Relaxed structures: In3PAsSb

In In3PAsSb, every Sb atom was replaced by N or Bi. Each began in the structure of In3PAsSb, and the atoms and the lattice relaxed within its symmetry.

In3PAsSb (Pm), relaxed in PW91 (SIESTA):
{"group": "Pm", "cell": {"a": 7.69, "b": 4.436, "c": 10.886, "beta": 90.02}, "sites": [["As", "1a", 0.6712, 0, 0.0929], ["As", "1a", 0.9964, 0, 0.7402], ["In", "1a", 0.3227, 0, 0.6556], ["In", "1a", 0.6689, 0, 0.3427], ["In", "1a", 0.9875, 0, 0.9884], ["In", "1b", 0.1654, 0.5, 0.3475], ["In", "1b", 0.5128, 0.5, 0.0106], ["In", "1b", 0.8414, 0.5, 0.6533], ["P", "1a", 0.3337, 0, 0.4165], ["P", "1b", 0.8338, 0.5, 0.4154], ["Sb", "1b", 0.1636, 0.5, 0.0867], ["Sb", "1b", 0.5026, 0.5, 0.7501]]}

In3PAsN (Pm), relaxed in PW91 (SIESTA):
{"group": "Pm", "cell": {"a": 7.074, "b": 4.072, "c": 9.935, "beta": 90.32}, "sites": [["As", "1a", 0.0084, 0, 0.7611], ["As", "1a", 0.6619, 0, 0.0679], ["In", "1a", 0.0362, 0, 0.0239], ["In", "1a", 0.3627, 0, 0.6742], ["In", "1a", 0.6655, 0, 0.3307], ["In", "1b", 0.1738, 0.5, 0.3111], ["In", "1b", 0.4609, 0.5, 0.978], ["In", "1b", 0.7949, 0.5, 0.6836], ["N", "1b", 0.1732, 0.5, 0.0844], ["N", "1b", 0.49, 0.5, 0.7487], ["P", "1a", 0.3331, 0, 0.4157], ["P", "1b", 0.8395, 0.5, 0.4206]]}

In3PAsBi (Pm), relaxed in PW91 (SIESTA):
{"group": "Pm", "cell": {"a": 7.797, "b": 4.466, "c": 11.023, "beta": 90.29}, "sites": [["As", "1a", 0.6757, 0, 0.904], ["As", "1a", 0.9939, 0, 0.2641], ["Bi", "1b", 0.1623, 0.5, 0.9125], ["Bi", "1b", 0.5025, 0.5, 0.2466], ["In", "1a", 0.3172, 0, 0.3481], ["In", "1a", 0.671, 0, 0.6553], ["In", "1a", 0.9833, 0, 0.0182], ["In", "1b", 0.1651, 0.5, 0.6479], ["In", "1b", 0.5183, 0.5, 0.9823], ["In", "1b", 0.8417, 0.5, 0.3505], ["P", "1a", 0.3348, 0, 0.5849], ["P", "1b", 0.8343, 0.5, 0.5856]]}

In3PAsBi (Pm), held on the lattice of In3PAsSb, relaxed in PBE (VASP):
{"group": "Pm", "cell": {"a": 7.672, "b": 4.424, "c": 10.861, "beta": 90.0}, "sites": [["As", "1a", 0.6774, 0, 0.9036], ["As", "1a", 0.9933, 0, 0.2655], ["Bi", "1b", 0.1614, 0.5, 0.9121], ["Bi", "1b", 0.5017, 0.5, 0.245], ["In", "1a", 0.3176, 0, 0.3487], ["In", "1a", 0.6713, 0, 0.6548], ["In", "1a", 0.9837, 0, 0.02], ["In", "1b", 0.1651, 0.5, 0.6467], ["In", "1b", 0.5191, 0.5, 0.9801], ["In", "1b", 0.8405, 0.5, 0.3512], ["P", "1a", 0.3352, 0, 0.5858], ["P", "1b", 0.8336, 0.5, 0.5864]]}

In3PAsBi (Pm), held on the lattice of In3PAsSb, relaxed in PW91 (SIESTA):
{"group": "Pm", "cell": {"a": 7.691, "b": 4.437, "c": 10.883, "beta": 90.02}, "sites": [["As", "1a", 0.6769, 0, 0.0961], ["As", "1a", 0.9937, 0, 0.7346], ["Bi", "1b", 0.1613, 0.5, 0.0877], ["Bi", "1b", 0.5018, 0.5, 0.7548], ["In", "1a", 0.3183, 0, 0.6518], ["In", "1a", 0.6711, 0, 0.3447], ["In", "1a", 0.9839, 0, 0.9804], ["In", "1b", 0.165, 0.5, 0.3527], ["In", "1b", 0.5185, 0.5, 0.0195], ["In", "1b", 0.8407, 0.5, 0.6496], ["P", "1a", 0.3352, 0, 0.4143], ["P", "1b", 0.8335, 0.5, 0.4138]]}
